Relaxed structures: Cd3HgS4

A uniaxial stress strained Cd3HgS4 along [11-20]. Positive strain is tensile. The atoms and the rest of the lattice relaxed, so that the only stress is the imposed one.

Cd3HgS4 (P3m1), -2% uniaxial strain along [11-20], relaxed in r2SCAN (VASP):
{"group": "Cm", "cell": {"a": 7.305, "b": 4.094, "c": 13.644, "beta": 90.01}, "sites": [["Cd", "2a", 0.3331, 0, 0.0011], ["Cd", "2a", 0.3334, 0, 0.4991], ["Cd", "2a", 0.4999, 0.5, 0.2499], ["Hg", "2a", 0.0006, 0, 0.7486], ["S", "2a", 0.0042, 0, 0.063], ["S", "2a", 0.0045, 0, 0.5605], ["S", "2a", 0.3288, 0, 0.8141], ["S", "2a", 0.3288, 0, 0.3121]]}

Cd3HgS4 (P3m1), -2% uniaxial strain along [11-20], relaxed in PBEsol (VASP):
{"group": "Cm", "cell": {"a": 7.238, "b": 4.057, "c": 13.536, "beta": 90.01}, "sites": [["Cd", "2a", 0.0001, 0, 0.2498], ["Cd", "2a", 0.333, 0, 0.001], ["Cd", "2a", 0.3333, 0, 0.4989], ["Hg", "2a", 0.0005, 0, 0.7487], ["S", "2a", 0.0041, 0, 0.063], ["S", "2a", 0.0044, 0, 0.5608], ["S", "2a", 0.3288, 0, 0.8141], ["S", "2a", 0.329, 0, 0.3121]]}

Cd3HgS4 (P3m1), -1% uniaxial strain along [11-20], relaxed in r2SCAN (VASP):
{"group": "Cm", "cell": {"a": 7.27, "b": 4.135, "c": 13.612, "beta": 90.0}, "sites": [["Cd", "2a", 0.3332, 0, 0.0014], ["Cd", "2a", 0.3334, 0, 0.4994], ["Cd", "2a", 0.4999, 0.5, 0.2502], ["Hg", "2a", 0.0002, 0, 0.749], ["S", "2a", 0.0022, 0, 0.0627], ["S", "2a", 0.0023, 0, 0.5602], ["S", "2a", 0.331, 0, 0.8138], ["S", "2a", 0.331, 0, 0.3117]]}

Cd3HgS4 (P3m1), -1% uniaxial strain along [11-20], relaxed in PBEsol (VASP):
{"group": "Cm", "cell": {"a": 7.206, "b": 4.099, "c": 13.502, "beta": 90.0}, "sites": [["Cd", "2a", 0.0001, 0, 0.2501], ["Cd", "2a", 0.3332, 0, 0.0013], ["Cd", "2a", 0.3333, 0, 0.4992], ["Hg", "2a", 0.0002, 0, 0.7491], ["S", "2a", 0.0021, 0, 0.0627], ["S", "2a", 0.0023, 0, 0.5605], ["S", "2a", 0.331, 0, 0.8137], ["S", "2a", 0.3312, 0, 0.3117]]}

Cd3HgS4 (P3m1), +1% uniaxial strain along [11-20], relaxed in r2SCAN (VASP):
{"group": "Cm", "cell": {"a": 7.198, "b": 4.219, "c": 13.547, "beta": 90.01}, "sites": [["Cd", "2a", 0.1667, 0.5, 0.002], ["Cd", "2a", 0.1669, 0.5, 0.4999], ["Cd", "2a", 0.4998, 0.5, 0.2507], ["Hg", "2a", 0, 0, 0.7497], ["S", "2a", 0.0023, 0, 0.0621], ["S", "2a", 0.0026, 0, 0.5596], ["S", "2a", 0.1641, 0.5, 0.8132], ["S", "2a", 0.1642, 0.5, 0.3111]]}

Cd3HgS4 (P3m1), +1% uniaxial strain along [11-20], relaxed in PBEsol (VASP):
{"group": "Cm", "cell": {"a": 7.135, "b": 4.182, "c": 13.437, "beta": 90.01}, "sites": [["Cd", "2a", 0.1666, 0.5, 0.0019], ["Cd", "2a", 0.1668, 0.5, 0.4998], ["Cd", "2a", 0.4999, 0.5, 0.2506], ["Hg", "2a", 0.0001, 0, 0.7498], ["S", "2a", 0.0023, 0, 0.0621], ["S", "2a", 0.0024, 0, 0.5599], ["S", "2a", 0.1642, 0.5, 0.8132], ["S", "2a", 0.1643, 0.5, 0.3111]]}

Cd3HgS4 (P3m1), +2% uniaxial strain along [11-20], relaxed in r2SCAN (VASP):
{"group": "Cm", "cell": {"a": 7.161, "b": 4.261, "c": 13.514, "beta": 90.01}, "sites": [["Cd", "2a", 0.1667, 0.5, 0.0023], ["Cd", "2a", 0.1673, 0.5, 0.5002], ["Cd", "2a", 0.4997, 0.5, 0.251], ["Hg", "2a", 0.4998, 0.5, 0.75], ["S", "2a", 0.0047, 0, 0.0618], ["S", "2a", 0.0053, 0, 0.5593], ["S", "2a", 0.1614, 0.5, 0.8129], ["S", "2a", 0.1618, 0.5, 0.3108]]}

Cd3HgS4 (P3m1), +2% uniaxial strain along [11-20], relaxed in PBEsol (VASP):
{"group": "Cm", "cell": {"a": 7.098, "b": 4.223, "c": 13.404, "beta": 90.01}, "sites": [["Cd", "2a", 0.1668, 0.5, 0.0022], ["Cd", "2a", 0.1671, 0.5, 0.5], ["Cd", "2a", 0.4997, 0.5, 0.2509], ["Hg", "2a", 0.4999, 0.5, 0.7501], ["S", "2a", 0.0047, 0, 0.0618], ["S", "2a", 0.005, 0, 0.5596], ["S", "2a", 0.1616, 0.5, 0.8129], ["S", "2a", 0.1618, 0.5, 0.3108]]}

Cd3HgS4 (P3m1), +2% uniaxial strain along [11-20], other dimensions held, relaxed in r2SCAN (VASP):
{"group": "Cm", "cell": {"a": 7.235, "b": 4.261, "c": 13.581, "beta": 90.0}, "sites": [["Cd", "2a", 0.1666, 0.5, 0.0023], ["Cd", "2a", 0.167, 0.5, 0.5002], ["Cd", "2a", 0.4999, 0.5, 0.251], ["Hg", "2a", 0, 0, 0.75], ["S", "2a", 0.0029, 0, 0.0618], ["S", "2a", 0.0032, 0, 0.5593], ["S", "2a", 0.1634, 0.5, 0.8129], ["S", "2a", 0.1636, 0.5, 0.3108]]}

Cd3HgS4 (P3m1), +2% uniaxial strain along [11-20], other dimensions held, relaxed in PBEsol (VASP):
{"group": "Cm", "cell": {"a": 7.171, "b": 4.223, "c": 13.469, "beta": 90.0}, "sites": [["Cd", "2a", 0.1667, 0.5, 0.0022], ["Cd", "2a", 0.1669, 0.5, 0.5], ["Cd", "2a", 0.4999, 0.5, 0.2509], ["Hg", "2a", 0.0001, 0, 0.7502], ["S", "2a", 0.0029, 0, 0.0618], ["S", "2a", 0.0031, 0, 0.5596], ["S", "2a", 0.1635, 0.5, 0.8128], ["S", "2a", 0.1636, 0.5, 0.3108]]}
